Relaxed structures from a DFT study of Si on Ge's site in GeO2 (P42/mnm)

They can include metastable forms and reference structures, such as a clean host or a free molecule. Learned potentials proposed many of the starting structures, and made any amorphous part.

A periodic cell (Ge31O64Si), relaxed in r2SCAN:
96
Lattice="0 8.8233 -5.7402 8.8233 0 -5.7402 -8.8233 0 -5.7402" pbc="T T T"
O 0.83 7.993 -15.874
O 1.334 5.775 -14.361
O -1.342 7.484 -14.358
O 3.048 7.49 -14.36
O 0.858 3.555 -12.914
O -0.858 5.275 -12.92
Ge -2.208 6.617 -12.92
Ge 2.2 6.623 -12.92
O -3.551 7.966 -12.92
O 0.854 7.969 -12.93
O 5.268 7.966 -12.914
O -1.354 3.079 -11.482
Ge -0.002 4.418 -11.481
O -3.063 5.761 -11.481
O 1.343 5.765 -11.482
O -5.747 7.472 -11.482
O -1.348 7.478 -11.482
O 3.058 7.48 -11.482
O -0.831 0.833 -10.135
Ge -2.192 2.193 -10.056
Ge 2.188 2.19 -10.058
Ge -6.632 6.633 -10.056
Ge 6.635 6.637 -10.059
O -3.55 3.55 -10.044
O 0.857 3.554 -10.049
O 5.271 3.552 -10.048
O -5.274 5.275 -10.044
O -0.858 5.275 -10.044
O 3.551 5.274 -10.048
Ge -2.207 6.617 -10.043
Ge 2.2 6.624 -10.043
O -3.551 7.966 -10.044
O 0.854 7.969 -10.033
O 5.269 7.967 -10.05
Ge -0.001 0.001 -8.645
O -3.049 1.335 -8.621
O 1.341 1.341 -8.618
O -5.766 3.06 -8.602
O -1.336 3.051 -8.62
O 3.058 3.06 -8.621
Ge -4.412 4.412 -8.614
Ge 0 4.413 -8.612
Ge 4.411 4.413 -8.609
O -3.059 5.765 -8.602
O 1.335 5.775 -8.603
O 5.765 5.766 -8.622
O -1.342 7.484 -8.605
O 3.048 7.49 -8.603
O -5.269 0.86 -7.174
O -0.855 0.857 -7.189
O 3.549 0.859 -7.18
Ge -6.636 2.189 -7.165
Ge -2.202 2.202 -7.181
Ge 2.206 2.208 -7.18
Ge 6.63 2.193 -7.167
O 0.856 3.549 -7.18
O -3.553 3.551 -7.175
O 5.273 3.55 -7.179
O -5.273 5.272 -7.176
O -0.858 5.271 -7.174
O 3.55 5.277 -7.179
Ge -2.189 6.636 -7.166
Ge 2.19 6.633 -7.168
O 0.828 7.993 -7.088
Si -8.822 0.003 -5.74
Ge -4.407 0 -5.741
Ge 0 0 -5.741
Ge 4.406 0.002 -5.742
O -7.525 1.299 -5.741
O -3.059 1.345 -5.741
O 1.347 1.347 -5.742
O 5.745 1.355 -5.742
O -5.773 3.052 -5.742
O -1.345 3.06 -5.742
O 3.063 3.065 -5.742
Ge -4.412 4.413 -5.742
Ge 0.001 4.408 -5.742
Ge 4.411 4.413 -5.742
O 1.355 5.745 -5.742
O -3.052 5.773 -5.742
O -1.301 7.526 -5.742
O -5.269 0.86 -4.309
O -0.856 0.857 -4.293
O 3.55 0.86 -4.304
Ge -2.202 2.203 -4.302
Ge 2.206 2.207 -4.303
O 0.857 3.55 -4.304
O -0.858 5.271 -4.31
Ge -4.413 0.001 -2.872
Ge 4.41 0.001 -2.872
O -3.049 1.335 -2.862
O 1.341 1.342 -2.865
O -1.335 3.05 -2.862
Ge -0.001 4.412 -2.872
Ge -0.001 0.001 -2.838
O -0.831 0.831 -1.349

A periodic cell (Ge31O64Si, charge +2), relaxed in r2SCAN:
96
Lattice="0 8.8233 -5.7402 8.8233 0 -5.7402 -8.8233 0 -5.7402" pbc="T T T"
O 0.983 8.285 -16.006
O 1.317 5.832 -14.409
O -1.286 7.473 -14.393
O 0.844 8 -12.952
O 0.879 3.512 -12.913
O -0.836 5.265 -12.929
Ge -2.185 6.627 -12.922
Ge 2.181 6.641 -12.931
O -3.534 7.988 -12.927
O 5.28 7.96 -12.909
Si 8.578 8.765 -11.569
O -1.344 3.066 -11.484
Ge 0.002 4.407 -11.482
Ge 4.416 4.443 -11.479
O -3.045 5.766 -11.495
O 1.335 5.761 -11.496
O -5.721 7.466 -11.494
O -1.329 7.475 -11.488
O 3.056 7.47 -11.493
O 1.303 0.755 -11.057
O -0.932 0.783 -10.133
Ge -2.228 2.204 -10.056
O 0.851 3.491 -10.063
O -3.521 3.569 -10.057
O 5.237 3.554 -10.052
O -5.216 5.245 -10.057
O 3.527 5.256 -10.058
Ge -6.473 6.542 -10.07
Ge -2.188 6.619 -10.057
Ge 2.19 6.621 -10.053
O 5.27 7.965 -10.051
O -0.847 5.259 -10.044
Ge 6.596 6.611 -10.042
O -3.544 7.959 -10.044
O 0.864 7.975 -10.04
Ge 2.231 2.192 -9.949
O -5.709 3.094 -8.694
Ge -0.081 0.103 -8.586
O -3.087 1.358 -8.61
O 1.307 1.372 -8.561
O -1.338 3.033 -8.613
O 3.066 3.073 -8.578
Ge -4.357 4.424 -8.617
Ge 0 4.398 -8.609
Ge 4.4 4.435 -8.608
O -3.053 5.761 -8.617
O 1.333 5.763 -8.612
O 5.758 5.78 -8.607
O -5.76 7.481 -8.633
O -1.351 7.49 -8.611
O 3.038 7.485 -8.603
Ge 4.403 8.816 -8.616
Ge -6.499 2.299 -7.308
O 3.541 0.848 -7.183
O -5.31 0.856 -7.161
Ge -2.228 2.216 -7.168
Ge 6.606 2.229 -7.173
O -3.588 3.542 -7.16
O 0.868 3.575 -7.161
O 5.278 3.569 -7.196
O -5.304 5.237 -7.188
O -0.864 5.272 -7.177
O 3.538 5.276 -7.171
Ge -2.205 6.608 -7.195
Ge 2.17 6.638 -7.174
O -0.904 0.869 -7.148
Ge 2.212 2.217 -7.146
O 0.76 7.981 -7.112
O 5.733 1.362 -5.754
Ge 4.444 4.407 -5.765
O -3.066 5.774 -5.75
Ge -4.389 0.004 -5.733
Ge -0.001 0.001 -5.733
Ge 4.398 0 -5.745
O -3.077 1.358 -5.731
O 1.333 1.352 -5.741
O -5.86 2.953 -5.732
O -1.359 3.072 -5.739
O 3.083 3.063 -5.74
Ge -0.013 4.416 -5.739
O 1.325 5.817 -5.706
O -1.329 7.476 -5.738
O 3.537 0.848 -4.307
O -5.25 0.865 -4.28
O -0.848 0.868 -4.292
Ge -2.206 2.212 -4.302
Ge 2.203 2.2 -4.338
O 0.87 3.567 -4.308
O -0.883 5.267 -4.315
Ge -4.383 0.003 -2.862
Ge 0.005 0 -2.865
O -3.041 1.344 -2.86
O 1.36 1.359 -2.851
O -1.339 3.06 -2.868
Ge -0.009 4.412 -2.887
O -0.833 0.875 -1.366

A periodic cell (Ge77O156Si), relaxed in r2SCAN:
234
Lattice="0 13.235 2.8701 -13.235 0 2.8701 8.8233 4.4117 11.4803" pbc="T T T"
O -0.83 0.831 1.351
O -5.271 0.858 1.437
Ge -2.193 2.193 1.423
O -0.858 5.271 1.437
Si -13.234 0.001 2.869
O -11.931 1.303 2.869
O -7.475 1.346 2.871
O -3.047 1.336 2.861
O 1.341 1.34 2.865
O -10.189 3.046 2.87
O -1.336 3.047 2.861
O -5.759 3.064 2.871
Ge -8.831 4.404 2.87
Ge -4.409 4.41 2.869
Ge 0.001 4.409 2.867
O -7.478 5.757 2.87
O -3.063 5.759 2.871
O 1.347 5.757 2.869
O -5.757 7.479 2.87
O -1.346 7.476 2.871
Ge -4.404 8.831 2.871
Ge 0.003 8.82 2.87
O -3.046 10.189 2.871
O -1.304 11.932 2.872
O 0.831 12.404 4.221
O -9.686 0.855 4.3
Ge -11.047 2.187 4.297
Ge -6.617 2.205 4.305
Ge -2.204 2.204 4.302
Ge 2.206 2.205 4.302
O -12.38 3.547 4.3
O -7.97 3.548 4.303
O -3.551 3.551 4.306
O 0.858 3.55 4.303
O -9.686 5.264 4.303
O -5.268 5.269 4.307
O -0.86 5.265 4.303
Ge -11.029 6.617 4.304
Ge -6.619 6.618 4.304
Ge -2.205 6.617 4.305
Ge 2.206 6.617 4.304
O -7.968 7.967 4.307
O -3.548 7.969 4.304
O 0.858 7.962 4.307
O -9.686 9.686 4.302
O -5.265 9.686 4.303
O -0.855 9.687 4.3
Ge -6.617 11.029 4.304
Ge -2.187 11.047 4.298
O -3.548 12.38 4.301
O -10.179 3.056 5.733
O -5.759 3.064 5.742
O -1.346 3.062 5.739
O 3.064 3.065 5.74
Ge -8.828 4.406 5.738
Ge -4.411 4.412 5.745
Ge 0 4.411 5.739
O -7.477 5.756 5.74
O -3.064 5.759 5.741
O 1.348 5.757 5.74
O -10.172 7.475 5.739
O -5.757 7.477 5.74
O -1.347 7.476 5.74
O 3.064 7.474 5.74
Ge -8.831 8.83 5.74
Ge -4.407 8.828 5.738
Ge -0.001 8.825 5.737
O -11.882 10.16 5.741
O -7.475 10.172 5.74
O -3.056 10.178 5.734
O 1.336 10.187 5.731
O -10.161 11.884 5.741
O -5.758 11.888 5.74
O -1.34 11.895 5.736
Ge -8.82 13.233 5.74
Ge -4.409 13.234 5.738
Ge 0.001 13.235 5.706
Ge -6.617 2.206 7.177
Ge -2.206 2.206 7.175
O -7.967 3.551 7.174
O -3.553 3.554 7.183
O 0.857 3.552 7.175
O 5.271 3.554 7.177
O -9.683 5.267 7.174
O -5.269 5.269 7.183
O -0.86 5.269 7.175
O 3.557 5.271 7.177
Ge -6.618 6.618 7.175
Ge -2.206 6.618 7.177
Ge 2.205 6.617 7.175
O -7.967 7.967 7.174
O -3.551 7.967 7.175
O 0.859 7.969 7.173
O -9.685 9.686 7.178
O -5.267 9.683 7.175
O -0.858 9.683 7.173
O 3.553 9.683 7.174
Ge -11.041 11.041 7.164
Ge -6.616 11.029 7.175
Ge -2.205 11.029 7.173
Ge 2.204 11.03 7.172
O -7.963 12.378 7.177
O -3.551 12.378 7.174
O 0.858 12.377 7.156
O -5.265 14.095 7.173
O -0.857 14.093 7.155
O -5.759 3.066 8.616
O -1.349 3.066 8.612
O 3.063 3.065 8.61
Ge -8.822 4.412 8.61
Ge -4.411 4.412 8.625
Ge -0.001 4.412 8.61
Ge 4.413 4.41 8.613
O 5.775 5.748 8.619
O -7.474 5.758 8.612
O -3.065 5.759 8.615
O 1.346 5.76 8.61
O -5.757 7.474 8.612
O -1.347 7.476 8.61
O 3.063 7.476 8.61
Ge -8.825 8.825 8.608
Ge -4.411 8.823 8.61
Ge 0 8.824 8.611
Ge 4.413 8.822 8.612
O -7.475 10.171 8.611
O -3.065 10.171 8.61
O 1.346 10.173 8.608
O -10.187 11.9 8.601
O -5.757 11.888 8.611
O -1.347 11.888 8.606
O 3.062 11.889 8.608
Ge -8.825 13.237 8.608
Ge -4.41 13.235 8.611
Ge 0 13.235 8.596
Ge 4.411 13.235 8.611
O -7.475 14.582 8.611
O -3.063 14.581 8.609
O 1.347 14.581 8.605
O 0.853 3.552 10.047
O -0.861 5.269 10.047
O 3.551 5.269 10.044
Ge -6.616 6.617 10.049
Ge -2.206 6.618 10.048
Ge 2.205 6.618 10.046
O -7.964 7.965 10.047
O -3.554 7.964 10.048
O 0.856 7.964 10.046
O 5.274 7.961 10.043
O -5.271 9.678 10.048
O -0.861 9.68 10.046
O 3.555 9.681 10.047
Ge -6.617 11.03 10.046
Ge -2.206 11.029 10.044
Ge 2.207 11.029 10.046
O -7.969 12.376 10.044
O -3.552 12.378 10.046
O 0.858 12.377 10.038
O 5.271 12.38 10.047
O -9.683 14.093 10.043
O -5.269 14.095 10.046
O -0.858 14.093 10.038
O 3.555 14.096 10.046
Ge 2.206 15.441 10.043
O -3.554 3.554 10.066
O -5.269 5.27 10.065
Ge 6.629 6.606 10.056
Ge -4.413 4.412 11.515
Ge -0.003 4.413 11.483
Ge 4.408 4.414 11.481
O -3.071 5.752 11.485
O 1.346 5.759 11.481
O 5.749 5.763 11.48
O -5.748 7.46 11.49
O -1.355 7.469 11.486
O 3.063 7.475 11.481
O 7.471 7.486 11.48
Ge -4.41 8.822 11.483
Ge -0.005 8.819 11.482
Ge 4.419 8.816 11.481
O -7.476 10.173 11.48
O -3.065 10.171 11.48
O 1.345 10.17 11.481
O 5.76 10.172 11.481
O -5.76 11.889 11.481
O -1.348 11.888 11.48
O 3.065 11.891 11.481
Ge -4.412 13.236 11.481
Ge -0.001 13.235 11.476
Ge 4.417 13.241 11.483
O -7.476 14.582 11.481
O -3.066 14.585 11.482
O 1.347 14.583 11.479
O 5.767 14.591 11.488
O -0.863 5.267 12.92
Ge -2.224 6.6 12.922
Ge 2.206 6.618 12.916
O -3.557 7.96 12.92
O 0.853 7.96 12.918
O 5.275 7.96 12.919
O -5.269 9.684 12.914
O -0.863 9.677 12.917
O 3.556 9.68 12.914
Ge -6.618 11.03 12.917
Ge -2.207 11.03 12.915
Ge 2.207 11.029 12.916
Ge 6.618 11.03 12.917
O -3.552 12.382 12.918
O 0.857 12.378 12.914
O 5.275 12.382 12.918
O -5.269 14.097 12.918
O -0.861 14.096 12.915
O 3.558 14.099 12.918
O 7.969 14.1 12.921
Ge -6.618 15.441 12.919
Ge -2.208 15.443 12.918
Ge 2.205 15.442 12.915
Ge 6.636 15.46 12.925
O 5.274 16.792 12.921
O -5.243 5.244 12.998
O -3.066 10.171 14.35
O -1.348 11.888 14.35
O 1.347 14.583 14.35
O 3.063 16.301 14.35
Ge -4.414 8.826 14.35
O -5.759 11.89 14.351
Ge -4.412 13.238 14.354
Ge -0.002 13.237 14.352
O -3.076 14.6 14.36
O -5.753 16.306 14.356
O -1.365 16.311 14.36
O -3.554 12.375 15.784
Ge -2.219 15.453 15.798
O 0.86 16.789 15.784
O -3.581 16.815 15.869

A periodic cell (Ge31O64Si), relaxed in HSE06:
96
Lattice="0 8.8233 -5.7402 8.8233 0 -5.7402 -8.8233 0 -5.7402" pbc="T T T"
O 0.828 7.995 -15.866
O 1.342 5.778 -14.36
O -1.345 7.48 -14.358
O 3.045 7.482 -14.36
O 0.852 3.559 -12.914
O -0.853 5.27 -12.92
Ge -2.206 6.619 -12.918
Ge 2.201 6.622 -12.919
O -3.556 7.971 -12.92
O 0.852 7.972 -12.928
O 5.264 7.971 -12.914
O -1.36 3.072 -11.482
Ge -0.003 4.416 -11.482
O -3.059 5.765 -11.482
O 1.348 5.769 -11.481
O -5.753 7.466 -11.481
O -1.351 7.474 -11.482
O 3.055 7.476 -11.482
Ge -4.408 8.822 -11.482
O -0.829 0.831 -10.126
Ge -2.196 2.196 -10.056
Ge 2.189 2.19 -10.054
Ge -6.629 6.629 -10.056
Ge 6.634 6.635 -10.054
O -3.558 3.558 -10.043
O 0.851 3.559 -10.049
O 5.266 3.557 -10.049
O -5.266 5.268 -10.044
O -0.853 5.27 -10.044
O 3.556 5.267 -10.049
Ge -2.207 6.618 -10.046
Ge 2.201 6.623 -10.044
O -3.556 7.971 -10.044
O 0.851 7.972 -10.035
O 5.263 7.971 -10.049
Ge -0.001 0.001 -8.642
O -3.046 1.343 -8.619
O 1.345 1.345 -8.618
O -1.344 3.047 -8.62
O -5.77 3.055 -8.607
O 3.052 3.055 -8.617
Ge -4.412 4.413 -8.613
Ge -0.001 4.412 -8.611
Ge 4.411 4.413 -8.611
O -3.053 5.771 -8.607
O 1.342 5.778 -8.604
O 5.769 5.771 -8.616
O -1.346 7.479 -8.606
O 3.045 7.483 -8.604
O -5.265 0.854 -7.174
O -0.852 0.854 -7.189
O 3.554 0.854 -7.179
Ge -6.634 2.191 -7.17
Ge -2.202 2.202 -7.178
Ge 2.205 2.207 -7.178
Ge 6.627 2.197 -7.167
O -3.557 3.558 -7.174
O 0.852 3.555 -7.179
O 5.265 3.558 -7.18
O -5.267 5.268 -7.174
O -0.852 5.266 -7.174
O 3.557 5.267 -7.18
Ge -2.189 6.636 -7.169
Ge 2.195 6.629 -7.167
O 0.83 7.994 -7.098
Ge -0.001 0.002 -5.742
Ge 4.408 0.003 -5.742
O -7.513 1.311 -5.742
O -3.057 1.349 -5.741
O 1.35 1.351 -5.741
O 5.752 1.36 -5.742
O -5.781 3.045 -5.741
O -1.349 3.058 -5.742
O 3.058 3.06 -5.742
Ge -4.412 4.413 -5.742
Ge 0.001 4.409 -5.741
Ge 4.411 4.412 -5.741
O -3.044 5.78 -5.742
O 1.359 5.752 -5.742
O -1.312 7.513 -5.741
O -5.265 0.854 -4.309
O -0.852 0.853 -4.295
O 3.554 0.854 -4.304
Ge -2.202 2.202 -4.305
Ge 2.205 2.207 -4.304
O 0.852 3.555 -4.303
O -0.853 5.266 -4.309
Ge -4.412 0.001 -2.871
Ge 4.411 0.001 -2.872
O -3.047 1.343 -2.864
O 1.344 1.345 -2.865
O -1.343 3.047 -2.864
Ge -0.001 4.413 -2.871
Ge -0.002 0.001 -2.84
O -0.83 0.832 -1.358
Si 0.001 0.002 -0.002

A periodic cell (Ge31O64Si, charge +1, net moment 1 μB), relaxed in HSE06:
96
Lattice="0 8.8233 -5.7402 8.8233 0 -5.7402 -8.8233 0 -5.7402" pbc="T T T"
O 0.824 7.999 -15.881
O -1.343 7.482 -14.364
O 3.042 7.484 -14.364
Ge 4.407 8.822 -14.347
O 0.86 3.534 -12.903
O -0.844 5.266 -12.922
Ge -2.198 6.627 -12.916
Ge 2.198 6.626 -12.92
O -3.559 7.981 -12.922
O 0.853 7.977 -12.933
O 5.263 7.967 -12.914
O -1.354 3.073 -11.482
Ge -4.406 4.419 -11.482
Ge -0.003 4.425 -11.482
O -3.05 5.775 -11.482
O 1.349 5.765 -11.482
O -5.752 7.471 -11.482
O -1.346 7.479 -11.482
O 3.053 7.473 -11.482
Ge 4.404 8.821 -11.482
O -0.827 0.826 -10.141
Ge -2.209 2.208 -10.058
O 0.859 3.535 -10.06
Ge -6.617 6.616 -10.058
Ge 2.249 2.252 -9.995
O -3.55 3.567 -10.048
O 5.263 3.558 -10.047
O -5.259 5.275 -10.048
O -0.844 5.267 -10.042
O 3.556 5.264 -10.047
Ge -2.198 6.628 -10.048
Ge 2.198 6.626 -10.043
Ge 6.618 6.62 -10.042
O -3.559 7.981 -10.042
O 0.853 7.977 -10.03
O 5.263 7.967 -10.049
Ge 0.006 0.008 -8.643
O -3.054 1.346 -8.62
O 1.357 1.359 -8.624
O -1.342 3.044 -8.624
O -5.75 3.075 -8.637
O 3.073 3.075 -8.587
Ge -4.395 4.43 -8.617
Ge -0.004 4.41 -8.607
Ge 4.428 4.43 -8.606
O -7.48 5.771 -8.62
O -3.051 5.774 -8.615
O 1.344 5.771 -8.603
O 5.772 5.774 -8.608
O -1.343 7.482 -8.6
O 3.042 7.484 -8.6
Ge 4.408 8.821 -8.617
O -5.29 0.861 -7.164
O -0.848 0.855 -7.193
O 3.552 0.854 -7.179
Ge -2.2 2.2 -7.18
Ge 2.204 2.206 -7.163
Ge 6.614 2.208 -7.165
Ge -6.573 2.251 -7.228
O -3.561 3.558 -7.176
O 0.851 3.554 -7.179
O 5.273 3.567 -7.176
O -5.267 5.265 -7.176
O -0.859 5.265 -7.174
O 3.565 5.275 -7.176
Ge -2.205 6.62 -7.182
Ge 2.206 6.617 -7.165
O 0.823 7.998 -7.083
Ge -4.4 -0.001 -5.742
Ge 0.001 0.003 -5.742
O -7.547 1.278 -5.742
O -3.06 1.351 -5.742
O 1.348 1.35 -5.742
O 5.751 1.358 -5.742
O -5.788 3.037 -5.742
O -1.352 3.055 -5.742
O 3.061 3.063 -5.742
Ge -4.397 4.428 -5.742
Ge -0.004 4.406 -5.742
O -3.047 5.778 -5.742
O 1.356 5.753 -5.742
O -1.334 7.491 -5.742
Si -0.1 8.725 -5.742
O -5.291 0.862 -4.32
O -0.848 0.855 -4.29
O 3.552 0.853 -4.304
Ge -2.2 2.2 -4.303
Ge 2.204 2.206 -4.32
O 0.852 3.554 -4.304
O -0.859 5.265 -4.309
O -3.054 1.346 -2.863
O 1.358 1.359 -2.859
O -1.341 3.044 -2.859
Ge -0.004 4.409 -2.876
Ge 0.006 0.008 -2.841
O -0.826 0.826 -1.342

A periodic cell (Ge31O64Si, charge +2), relaxed in HSE06:
96
Lattice="0 8.8233 -5.7402 8.8233 0 -5.7402 -8.8233 0 -5.7402" pbc="T T T"
O 0.968 8.305 -16.006
O -1.298 7.481 -14.386
O 0.834 8.008 -12.952
O 0.877 3.513 -12.922
O -0.828 5.259 -12.932
Ge -2.186 6.627 -12.922
Ge 2.176 6.645 -12.934
O -3.547 7.99 -12.925
O 5.275 7.964 -12.914
Si 8.572 8.768 -11.565
O -1.35 3.063 -11.487
Ge 0.009 4.4 -11.485
Ge 4.437 4.469 -11.478
O -3.036 5.768 -11.495
O 1.34 5.763 -11.498
O 5.773 5.788 -11.488
O -5.724 7.46 -11.486
O -1.335 7.473 -11.49
O 3.048 7.468 -11.495
Ge 0.001 8.821 -11.47
O 1.277 0.716 -11.02
O -0.953 0.79 -10.112
Ge -2.233 2.207 -10.055
O 0.848 3.493 -10.058
O -3.526 3.569 -10.058
O 5.23 3.563 -10.056
O -5.202 5.239 -10.059
O 3.535 5.253 -10.061
Ge -6.451 6.514 -10.069
Ge -2.185 6.622 -10.06
Ge 2.187 6.622 -10.055
O 5.261 7.968 -10.051
O -0.839 5.254 -10.047
Ge 6.6 6.621 -10.036
O -3.546 7.968 -10.047
O 0.86 7.977 -10.041
Ge 2.229 2.19 -9.946
O -5.709 3.096 -8.69
O -7.484 5.82 -8.668
Ge -0.093 0.115 -8.581
O -3.088 1.366 -8.605
O 1.31 1.375 -8.56
O -1.354 3.04 -8.609
O 3.059 3.065 -8.583
Ge -4.345 4.425 -8.613
Ge -0.002 4.399 -8.61
Ge 4.402 4.434 -8.611
O -3.048 5.76 -8.617
O 1.344 5.763 -8.611
O 5.768 5.783 -8.611
O -5.759 7.467 -8.638
O -1.355 7.481 -8.615
O 3.035 7.478 -8.604
Ge 0.009 8.818 -8.603
Ge 4.402 8.817 -8.614
Ge -6.493 2.307 -7.319
O 3.546 0.844 -7.182
O -5.309 0.857 -7.167
Ge -2.229 2.217 -7.166
Ge 6.602 2.232 -7.172
O -3.588 3.551 -7.154
O 0.856 3.575 -7.161
O 5.275 3.571 -7.198
O -5.287 5.236 -7.184
O -0.858 5.274 -7.174
O 3.555 5.27 -7.175
Ge -2.204 6.611 -7.2
Ge 2.175 6.637 -7.171
O -0.897 0.876 -7.147
Ge 2.208 2.215 -7.148
O 0.756 7.981 -7.126
O 5.733 1.371 -5.755
Ge 4.451 4.402 -5.771
Ge -4.394 0.008 -5.734
Ge 4.398 0.001 -5.747
O -3.075 1.361 -5.731
O 1.341 1.357 -5.739
O -5.894 2.92 -5.738
O -1.367 3.07 -5.736
O 3.072 3.059 -5.742
Ge -0.014 4.415 -5.74
O 1.35 5.806 -5.707
O -1.339 7.485 -5.739
O 3.543 0.845 -4.309
O -5.248 0.863 -4.275
O -0.841 0.858 -4.29
Ge -2.204 2.207 -4.303
Ge 2.202 2.197 -4.34
O 0.861 3.567 -4.31
O -0.868 5.275 -4.315
Ge -4.384 0.005 -2.864
O -3.043 1.355 -2.862
O -1.35 3.06 -2.872
Ge -0.01 4.409 -2.888
O 1.372 1.37 -2.849
O -0.841 0.869 -1.373

A periodic cell (Ge31O64Si, charge +2), relaxed in DD-RSH-CAM:
96
Lattice="0 8.8233 -5.7402 8.8233 0 -5.7402 -8.8233 0 -5.7402" pbc="T T T"
O 0.942 8.316 -16
O -1.308 7.482 -14.381
O 0.828 8.008 -12.951
O 0.872 3.523 -12.928
O -0.824 5.26 -12.934
Ge -2.189 6.625 -12.918
Ge 2.176 6.645 -12.935
O -3.552 7.99 -12.925
O 5.274 7.968 -12.914
Si 8.569 8.769 -11.564
O -1.352 3.058 -11.489
Ge 0.008 4.402 -11.486
Ge 4.459 4.489 -11.476
O -3.033 5.768 -11.495
O 1.346 5.767 -11.497
O -5.737 7.459 -11.485
O -1.338 7.473 -11.49
O 3.042 7.465 -11.495
O 7.483 7.491 -11.479
Ge 0.001 8.82 -11.47
O 1.253 0.702 -11.001
O -0.958 0.792 -10.107
Ge -2.233 2.207 -10.053
O 0.84 3.497 -10.057
O -3.529 3.569 -10.058
O 5.229 3.567 -10.06
O -5.19 5.234 -10.059
O 3.542 5.254 -10.065
Ge -6.444 6.503 -10.066
Ge -2.186 6.622 -10.063
Ge 2.188 6.622 -10.052
O 5.26 7.973 -10.052
O -0.835 5.252 -10.047
Ge 6.603 6.626 -10.033
O -3.551 7.969 -10.046
O 0.855 7.979 -10.041
Ge 2.225 2.186 -9.945
O -5.711 3.096 -8.694
O -7.473 5.816 -8.665
Ge -0.096 0.117 -8.58
O -3.086 1.37 -8.602
O 1.314 1.377 -8.558
O -1.36 3.041 -8.607
O 3.054 3.06 -8.581
Ge -4.341 4.422 -8.61
Ge -0.004 4.399 -8.61
Ge 4.402 4.432 -8.617
O -3.042 5.762 -8.617
O 1.347 5.764 -8.612
O 5.776 5.786 -8.611
O -5.763 7.463 -8.638
O -1.359 7.476 -8.618
O 3.033 7.477 -8.605
Ge 0.01 8.816 -8.601
Ge 4.403 8.819 -8.614
Ge -6.494 2.308 -7.324
O 3.55 0.84 -7.184
O -5.301 0.853 -7.171
Ge -2.229 2.217 -7.166
Ge 6.602 2.231 -7.175
O 0.849 3.576 -7.163
O 5.272 3.573 -7.2
O -5.274 5.233 -7.177
O -0.852 5.276 -7.171
O 3.565 5.265 -7.177
Ge -2.199 6.616 -7.201
Ge 2.178 6.636 -7.176
O -0.894 0.876 -7.145
Ge 2.207 2.215 -7.146
O -3.587 3.555 -7.149
O 0.755 7.984 -7.127
O 5.739 1.373 -5.757
Ge 4.455 4.4 -5.773
Ge -4.395 0.006 -5.736
Ge 4.397 0.003 -5.748
O -3.071 1.363 -5.729
O 1.343 1.356 -5.741
O -5.919 2.896 -5.738
O -1.372 3.066 -5.733
O 3.07 3.059 -5.745
Ge -0.013 4.413 -5.739
O -3.037 5.798 -5.748
O 1.362 5.806 -5.712
O 3.548 0.844 -4.31
O -5.253 0.853 -4.277
O -0.837 0.853 -4.288
Ge -2.203 2.205 -4.301
Ge 2.205 2.198 -4.348
O 0.857 3.57 -4.31
O -0.859 5.279 -4.316
Ge -4.386 0.004 -2.865
O -3.042 1.357 -2.864
O 1.378 1.376 -2.858
O -1.352 3.057 -2.873
Ge -0.011 4.409 -2.888
O -0.839 0.864 -1.372

A periodic cell (Ge31O64Si), relaxed in DD-RSH-CAM:
96
Lattice="0 8.8233 -5.7402 8.8233 0 -5.7402 -8.8233 0 -5.7402" pbc="T T T"
O 0.826 7.997 -15.865
O 1.346 5.78 -14.36
O -1.348 7.477 -14.358
O 3.043 7.478 -14.36
O 0.848 3.562 -12.915
O -0.85 5.267 -12.92
Ge -2.206 6.619 -12.918
Ge 2.201 6.622 -12.919
O -3.559 7.974 -12.92
O 0.849 7.974 -12.928
O 5.261 7.975 -12.914
O -1.362 3.068 -11.482
Ge -0.003 4.416 -11.483
O -3.056 5.768 -11.482
O 1.351 5.771 -11.481
O -5.757 7.464 -11.481
O -1.354 7.471 -11.482
O 3.052 7.473 -11.482
Ge -4.409 8.822 -11.482
O -0.827 0.828 -10.124
Ge -2.197 2.197 -10.057
Ge 2.189 2.19 -10.052
Ge -6.628 6.628 -10.056
Ge 6.633 6.635 -10.052
O -3.562 3.562 -10.043
O 0.848 3.562 -10.049
O 5.262 3.561 -10.049
O -5.262 5.264 -10.044
O -0.849 5.266 -10.044
O 3.559 5.264 -10.05
Ge -2.206 6.619 -10.046
Ge 2.201 6.623 -10.044
O -3.559 7.975 -10.044
O 0.848 7.975 -10.035
O 5.26 7.975 -10.049
Ge -0.001 0.001 -8.641
O -3.044 1.348 -8.619
O 1.348 1.348 -8.618
O -1.348 3.045 -8.62
O -5.774 3.052 -8.609
O 3.049 3.051 -8.615
Ge -4.412 4.413 -8.613
Ge -0.001 4.412 -8.611
Ge 4.411 4.413 -8.611
O -3.05 5.774 -8.608
O 1.346 5.78 -8.604
O 5.773 5.774 -8.614
O -1.349 7.476 -8.606
O 3.043 7.479 -8.604
O -5.262 0.85 -7.175
O -0.85 0.852 -7.189
O 3.557 0.851 -7.179
Ge -6.634 2.191 -7.172
Ge -2.202 2.202 -7.178
Ge 2.204 2.206 -7.178
Ge 6.626 2.198 -7.167
O -3.561 3.561 -7.174
O 0.848 3.559 -7.179
O 5.261 3.562 -7.18
O -5.263 5.264 -7.174
O -0.848 5.263 -7.175
O 3.561 5.263 -7.18
Ge -2.19 6.636 -7.17
Ge 2.196 6.628 -7.167
O 0.827 7.997 -7.1
Ge -0.001 0.002 -5.742
Ge 4.408 0.003 -5.742
O -7.508 1.316 -5.742
O -3.054 1.352 -5.741
O 1.353 1.354 -5.741
O 5.756 1.362 -5.742
O -5.785 3.04 -5.741
O -1.352 3.055 -5.742
O 3.054 3.057 -5.742
Ge -4.412 4.413 -5.742
Ge 0.001 4.41 -5.741
Ge 4.411 4.412 -5.741
O -3.039 5.785 -5.742
O 1.361 5.757 -5.742
O -1.317 7.508 -5.741
O -5.262 0.85 -4.309
O -0.85 0.851 -4.295
O 3.557 0.85 -4.304
Ge -2.202 2.202 -4.305
Ge 2.205 2.207 -4.305
O 0.848 3.559 -4.304
O -0.849 5.263 -4.309
Ge -4.412 0.001 -2.871
Ge 4.412 0.001 -2.872
O -3.044 1.348 -2.864
O 1.347 1.348 -2.865
O -1.348 3.045 -2.864
Ge -0.001 4.413 -2.871
Ge -0.002 0.001 -2.841
O -0.827 0.829 -1.36
Si 0.001 0.002 -0.002
